Relaxed structures: BaPd2Ga

One point defect at a time was put into BaPd2Ga: Pd vacancy; Ba vacancy; Ba interstitial. The perfect cell has 32 atoms. Its lattice was held, and the atoms relaxed.

A neutral Pd vacancy in BaPd2Ga (Pmmn), 32-atom cell, relaxed in r2SCAN:
31
Lattice="0 6.994 6.1873 0 -6.994 6.1873 8.7331 0 6.1873" pbc="T T T"
Pd 0.011 -1.341 2.303
Ga 2.183 -0.01 2.283
Pd 0.07 1.387 2.391
Ga 0.005 -3.499 3.834
Pd 2.183 -2.124 3.858
Ba 4.389 -0.036 5.311
Ba 2.183 -3.552 7.128
Ba 2.183 3.514 7.054
Pd 0.002 -1.36 8.515
Pd 4.364 -1.36 8.515
Ga 2.183 -0.021 8.505
Ga 6.562 0.022 8.549
Pd 4.371 1.365 8.497
Pd 4.355 5.653 8.49
Pd 4.296 -5.607 8.578
Pd 6.534 -4.842 10.048
Ga 4.386 -3.469 10.017
Pd 2.183 -2.27 10.047
Pd 2.183 2.134 10.031
Pd 6.565 2.152 10.048
Ga 4.362 3.495 10.021
Ga 8.714 3.525 10.017
Pd 6.578 -2.107 10.055
Pd 6.522 4.887 10.055
Ba 0.009 -0.005 11.494
Ba 4.358 -0.005 11.494
Ba 8.711 -0.036 11.499
Ba 6.543 -3.499 13.247
Ba 6.557 3.495 13.247
Ga 6.537 0.022 14.737
Pd 8.729 1.365 14.685

A neutral Pd vacancy in BaPd2Ga (Pmmn), 32-atom cell, relaxed in PBEsol:
31
Lattice="0 6.9462 6.075 0 -6.9462 6.075 8.6621 0 6.075" pbc="T T T"
Ga 2.166 0.002 2.24
Pd 0.011 -1.337 2.252
Pd 0.064 1.378 2.336
Ga 0.004 -3.473 3.772
Pd 2.166 -2.104 3.799
Ba 4.356 -0.04 5.216
Ba 2.166 3.493 6.926
Ba 2.166 -3.531 6.994
Pd 0.001 -1.354 8.347
Pd 4.33 -1.354 8.347
Ga 2.166 -0.019 8.35
Pd 4.335 1.36 8.332
Pd 4.32 5.609 8.327
Pd 4.267 -5.568 8.411
Ga 6.508 0.019 8.386
Ga 4.341 -3.453 9.84
Ga 4.327 3.473 9.847
Ga 8.652 3.493 9.84
Pd 6.482 -4.813 9.879
Pd 2.166 -2.236 9.869
Pd 6.519 -2.092 9.885
Pd 2.166 2.119 9.859
Pd 6.511 2.133 9.879
Pd 6.474 4.855 9.885
Ba 0.007 -0.004 11.284
Ba 4.324 -0.004 11.284
Ba 8.637 -0.04 11.291
Ba 6.49 -3.477 13.01
Ba 6.503 3.47 13.01
Pd 8.658 1.36 14.407
Ga 6.486 0.019 14.461

A neutral Ba vacancy in BaPd2Ga (Pmmn), 32-atom cell, relaxed in r2SCAN:
{"group": "Fmm2", "cell": {"a": 13.988, "b": 17.466, "c": 12.375}, "sites": [["Ba", "4a", 0, 0, 0.0592], ["Ba", "8c", 0, 0.2403, 0.555], ["Ba", "16e", 0.2455, 0.1219, 0.6935], ["Ga", "8b", 0.25, 0.25, 0.4326], ["Ga", "8c", 0, 0.1242, 0.3132], ["Ga", "8c", 0, 0.1256, 0.8209], ["Ga", "8d", 0.2498, 0, 0.434], ["Pd", "8d", 0.0966, 0, 0.8186], ["Pd", "8d", 0.0967, 0, 0.3161], ["Pd", "16e", 0.0973, 0.2497, 0.811], ["Pd", "16e", 0.1522, 0.1258, 0.9397], ["Pd", "16e", 0.1539, 0.1255, 0.4323]]}

A neutral Ba vacancy in BaPd2Ga (Pmmn), 32-atom cell, relaxed in PBEsol:
{"group": "Fmm2", "cell": {"a": 13.892, "b": 17.324, "c": 12.15}, "sites": [["Ba", "4a", 0, 0, 0.0586], ["Ba", "8c", 0, 0.2414, 0.5545], ["Ba", "16e", 0.246, 0.1221, 0.6941], ["Ga", "8b", 0.25, 0.25, 0.4337], ["Ga", "8c", 0, 0.1244, 0.3132], ["Ga", "8c", 0, 0.1252, 0.8191], ["Ga", "8d", 0.2499, 0, 0.4347], ["Pd", "8d", 0.0969, 0, 0.8173], ["Pd", "8d", 0.097, 0, 0.3149], ["Pd", "16e", 0.0976, 0.2496, 0.8101], ["Pd", "16e", 0.1517, 0.1257, 0.9407], ["Pd", "16e", 0.1539, 0.1255, 0.4331]]}

A neutral Ba interstitial in BaPd2Ga (Pmmn), 32-atom cell, relaxed in r2SCAN:
{"group": "Fmm2", "cell": {"a": 13.988, "b": 17.466, "c": 12.375}, "sites": [["Ba", "4a", 0, 0, 0.6493], ["Ba", "8b", 0.25, 0.25, 0.0585], ["Ba", "8c", 0, 0.1168, 0.1939], ["Ba", "8c", 0, 0.175, 0.7042], ["Ba", "8d", 0.2429, 0, 0.0496], ["Ga", "4a", 0, 0, 0.4042], ["Ga", "4a", 0, 0, 0.941], ["Ga", "8c", 0, 0.2447, 0.446], ["Ga", "16e", 0.2453, 0.1242, 0.8147], ["Pd", "8d", 0.1478, 0, 0.8132], ["Pd", "8d", 0.158, 0, 0.3051], ["Pd", "16e", 0.0962, 0.1271, 0.9386], ["Pd", "16e", 0.0982, 0.12, 0.4423], ["Pd", "16e", 0.1544, 0.2446, 0.3206]]}

A neutral Ba interstitial in BaPd2Ga (Pmmn), 32-atom cell, relaxed in PBEsol:
{"group": "Fmm2", "cell": {"a": 13.892, "b": 17.324, "c": 12.15}, "sites": [["Ba", "4a", 0, 0, 0.6488], ["Ba", "8b", 0.25, 0.25, 0.0588], ["Ba", "8c", 0, 0.1174, 0.1941], ["Ba", "8c", 0, 0.1742, 0.7032], ["Ba", "8d", 0.2433, 0, 0.0495], ["Ga", "4a", 0, 0, 0.4029], ["Ga", "4a", 0, 0, 0.9424], ["Ga", "8c", 0, 0.2448, 0.446], ["Ga", "16e", 0.2453, 0.1243, 0.8143], ["Pd", "8d", 0.1473, 0, 0.8126], ["Pd", "8d", 0.1581, 0, 0.3038], ["Pd", "16e", 0.0964, 0.1271, 0.9396], ["Pd", "16e", 0.0986, 0.12, 0.4434], ["Pd", "16e", 0.1541, 0.2449, 0.3201]]}
